Relaxed structures: Mo4SeTe7

In Mo4SeTe7, one Te atom in 21 (site 3 of 7) was replaced by As, Sb or I. All runs used one cell of 36 atoms, in which the atoms and the lattice relaxed.

As substituting for Te (site 3 of 7) in Mo4SeTe7 (P3m1), 1 in 21, relaxed in r2SCAN+rVV10 (VASP):
{"group": "P31m", "cell": {"a": 6.085, "c": 27.749}, "sites": [["As", "1a", 0, 0, 0.1889], ["Mo", "1a", 0, 0, 0.3754], ["Mo", "1a", 0, 0, 0.8746], ["Mo", "2b", "1/3", "2/3", 0.3749], ["Mo", "2b", "1/3", "2/3", 0.8746], ["Mo", "3c", 0, 0.6667, 0.6168], ["Mo", "3c", 0, 0.6768, 0.1319], ["Se", "1a", 0, 0, 0.5599], ["Se", "2b", "1/3", "2/3", 0.56], ["Te", "1a", 0, 0, 0.0645], ["Te", "1a", 0, 0, 0.6825], ["Te", "2b", "1/3", "2/3", 0.0672], ["Te", "2b", "1/3", "2/3", 0.1952], ["Te", "2b", "1/3", "2/3", 0.6825], ["Te", "3c", 0, 0.666, 0.4404], ["Te", "3c", 0, 0.6664, 0.9399], ["Te", "3c", 0, 0.6668, 0.8095], ["Te", "3c", 0, 0.6686, 0.3102]]}

As substituting for Te (site 3 of 7) in Mo4SeTe7 (P3m1), 1 in 21, relaxed in rev-vdW-DF2 (VASP):
{"group": "P31m", "cell": {"a": 6.067, "c": 27.479}, "sites": [["As", "1a", 0, 0, 0.1904], ["Mo", "1a", 0, 0, 0.3756], ["Mo", "1a", 0, 0, 0.8746], ["Mo", "2b", "1/3", "2/3", 0.375], ["Mo", "2b", "1/3", "2/3", 0.8745], ["Mo", "3c", 0, 0.6666, 0.6169], ["Mo", "3c", 0, 0.6767, 0.1315], ["Se", "1a", 0, 0, 0.559], ["Se", "2b", "1/3", "2/3", 0.5589], ["Te", "1a", 0, 0, 0.0629], ["Te", "1a", 0, 0, 0.684], ["Te", "2b", "1/3", "2/3", 0.0655], ["Te", "2b", "1/3", "2/3", 0.196], ["Te", "2b", "1/3", "2/3", 0.684], ["Te", "3c", 0, 0.6659, 0.4418], ["Te", "3c", 0, 0.6664, 0.9412], ["Te", "3c", 0, 0.6668, 0.8081], ["Te", "3c", 0, 0.6689, 0.309]]}

Sb substituting for Te (site 3 of 7) in Mo4SeTe7 (P3m1), 1 in 21, relaxed in r2SCAN+rVV10 (VASP):
{"group": "P31m", "cell": {"a": 6.098, "c": 27.763}, "sites": [["Mo", "1a", 0, 0, 0.3761], ["Mo", "1a", 0, 0, 0.874], ["Mo", "2b", "1/3", "2/3", 0.3757], ["Mo", "2b", "1/3", "2/3", 0.874], ["Mo", "3c", 0, 0.6647, 0.13], ["Mo", "3c", 0, 0.6667, 0.6171], ["Sb", "1a", 0, 0, 0.1951], ["Se", "1a", 0, 0, 0.5603], ["Se", "2b", "1/3", "2/3", 0.5604], ["Te", "1a", 0, 0, 0.0659], ["Te", "1a", 0, 0, 0.6826], ["Te", "2b", "1/3", "2/3", 0.0644], ["Te", "2b", "1/3", "2/3", 0.1943], ["Te", "2b", "1/3", "2/3", 0.6826], ["Te", "3c", 0, 0.6662, 0.441], ["Te", "3c", 0, 0.6666, 0.8091], ["Te", "3c", 0, 0.6669, 0.9392], ["Te", "3c", 0, 0.6684, 0.3112]]}

Sb substituting for Te (site 3 of 7) in Mo4SeTe7 (P3m1), 1 in 21, relaxed in rev-vdW-DF2 (VASP):
{"group": "P31m", "cell": {"a": 6.077, "c": 27.528}, "sites": [["Mo", "1a", 0, 0, 0.3761], ["Mo", "1a", 0, 0, 0.8742], ["Mo", "2b", "1/3", "2/3", 0.3757], ["Mo", "2b", "1/3", "2/3", 0.8742], ["Mo", "3c", 0, 0.6662, 0.1295], ["Mo", "3c", 0, 0.6667, 0.6174], ["Sb", "1a", 0, 0, 0.1964], ["Se", "1a", 0, 0, 0.5595], ["Se", "2b", "1/3", "2/3", 0.5595], ["Te", "1a", 0, 0, 0.0638], ["Te", "1a", 0, 0, 0.6842], ["Te", "2b", "1/3", "2/3", 0.0628], ["Te", "2b", "1/3", "2/3", 0.1949], ["Te", "2b", "1/3", "2/3", 0.6842], ["Te", "3c", 0, 0.6662, 0.4423], ["Te", "3c", 0, 0.6666, 0.808], ["Te", "3c", 0, 0.6668, 0.9406], ["Te", "3c", 0, 0.6685, 0.3099]]}

I substituting for Te (site 3 of 7) in Mo4SeTe7 (P3m1), 1 in 21, spin-polarized, relaxed in r2SCAN+rVV10 (VASP):
{"group": "P31m", "cell": {"a": 6.093, "c": 28.101}, "sites": [["I", "1a", 0, 0, 0.1885], ["Mo", "1a", 0, 0, 0.3798], ["Mo", "1a", 0, 0, 0.8725], ["Mo", "2b", "1/3", "2/3", 0.3795], ["Mo", "2b", "1/3", "2/3", 0.8727], ["Mo", "3c", 0, 0.6436, 0.1264], ["Mo", "3c", 0, 0.6666, 0.6182], ["Se", "1a", 0, 0, 0.5621], ["Se", "2b", "1/3", "2/3", 0.5621], ["Te", "1a", 0, 0, 0.0655], ["Te", "1a", 0, 0, 0.6829], ["Te", "2b", "1/3", "2/3", 0.0598], ["Te", "2b", "1/3", "2/3", 0.193], ["Te", "2b", "1/3", "2/3", 0.6829], ["Te", "3c", 0, 0.6663, 0.444], ["Te", "3c", 0, 0.6664, 0.8083], ["Te", "3c", 0, 0.6671, 0.937], ["Te", "3c", 0, 0.6672, 0.3154]]}

I substituting for Te (site 3 of 7) in Mo4SeTe7 (P3m1), 1 in 21, spin-polarized, relaxed in rev-vdW-DF2 (VASP):
{"group": "P31m", "cell": {"a": 6.068, "c": 27.862}, "sites": [["I", "1a", 0, 0, 0.1882], ["Mo", "1a", 0, 0, 0.3798], ["Mo", "1a", 0, 0, 0.8725], ["Mo", "2b", "1/3", "2/3", 0.3794], ["Mo", "2b", "1/3", "2/3", 0.8727], ["Mo", "3c", 0, 0.6388, 0.1263], ["Mo", "3c", 0, 0.6666, 0.6184], ["Se", "1a", 0, 0, 0.5611], ["Se", "2b", "1/3", "2/3", 0.5611], ["Te", "1a", 0, 0, 0.0649], ["Te", "1a", 0, 0, 0.6845], ["Te", "2b", "1/3", "2/3", 0.0579], ["Te", "2b", "1/3", "2/3", 0.195], ["Te", "2b", "1/3", "2/3", 0.6845], ["Te", "3c", 0, 0.6661, 0.4452], ["Te", "3c", 0, 0.6663, 0.8071], ["Te", "3c", 0, 0.6674, 0.9383], ["Te", "3c", 0, 0.6675, 0.314]]}
